Computed properties of Cd2Sn2S3Te (Cm)

Cd2Sn2S3Te was derived from Pb2Sn2S3Te (Cm; itself made from PbS by substitution) by replacing Pb by Cd.

The geometry is from PBEsol (GPAW, 550 eV cutoff) under symmetry constraints. Values from the machine-learned potential SevenNet-0 follow a separate relaxation.

Computing times, on virtual CPUs of a shared Intel Xeon server
Method | k-points | One run
PBEsol (GPAW) | 6×6×4 | 3.1 min on 2 CPUs
SevenNet-0 | n/a | under 1 s on 1 CPU
One run is the wall time to compute the 8-atom cell from scratch, at fixed geometry with those k-points, plus any analysis of its bands, orbitals and charges, which differs between methods.

The formation energy's elemental references include the S8 molecule. Optical values are for the mean permittivity over polarisations, from direct transitions, broadened by 0.1 eV or more, and lack excitons, local fields and phonons. They have a k-mesh of their own (10×10×6), which can leave them a few per cent off. In tests on known crystals, the index and extinction at 193 nm were typically 0.1 off, and at times 0.6.

Property | PBEsol | SevenNet-0
Formation energy (eV/atom) | −0.419 | −0.421
Volume per atom (Å³) | 23.54 | 26.46
Reflectance at 589 nm (%) | 49.2 | n/a
Refractive index at 589 nm | 3.76 | n/a
Extinction coefficient at 193 nm | 1.82 | n/a

It has no band gap in PBEsol.

At 0 K, SevenNet-0 finds a vibration that is very soft or unstable.

The crystal is monoclinic (Cm). Its primitive cell in extended XYZ format, in Å:
8
Lattice="6.6484 -2.0352 -0.0163 6.6484 2.0352 -0.0163 -1.2174 0 6.9632" pbc="T T T"
S 1.281 0 2.59
S 10.899 0 4.114
S 4.879 0 0.804
Sn 6.033 0 3.329
Sn 2.558 0 5.122
Te 7.176 0 6.208
Cd 13.145 0 0.208
Cd 9.604 0 1.851